Relaxed structures: SnCO4

In SnCO4, every Sn atom was replaced by Ge or Hf. Each began in the structure of SnCO4, and the atoms and the lattice relaxed within its symmetry.

GeCO4 (Cc), relaxed in PBE (VASP):
{"group": "Cc", "cell": {"a": 10.233, "b": 7.62, "c": 4.244, "beta": 112.63}, "sites": [["C", "4a", 0.1413, 0.406, 0.3637], ["Ge", "4a", 0.3549, 0.1404, 0.6033], ["O", "4a", 0.0342, 0.2872, 0.194], ["O", "4a", 0.126, 0.4333, 0.693], ["O", "4a", 0.2723, 0.3394, 0.4151], ["O", "4a", 0.3212, 0.0868, 0.9755]]}

GeCO4 (Cc), held on the lattice of SnCO4, relaxed in PBE (VASP):
{"group": "Cc", "cell": {"a": 10.061, "b": 8.627, "c": 4.057, "beta": 113.45}, "sites": [["C", "4a", 0.3517, 0.0902, 0.0791], ["Ge", "4a", 0.1601, 0.3683, 0.8848], ["O", "4a", 0.1906, 0.4206, 0.3506], ["O", "4a", 0.2273, 0.1754, 0.8759], ["O", "4a", 0.3483, 0.0564, 0.4233], ["O", "4a", 0.472, 0.1818, 0.1308]]}
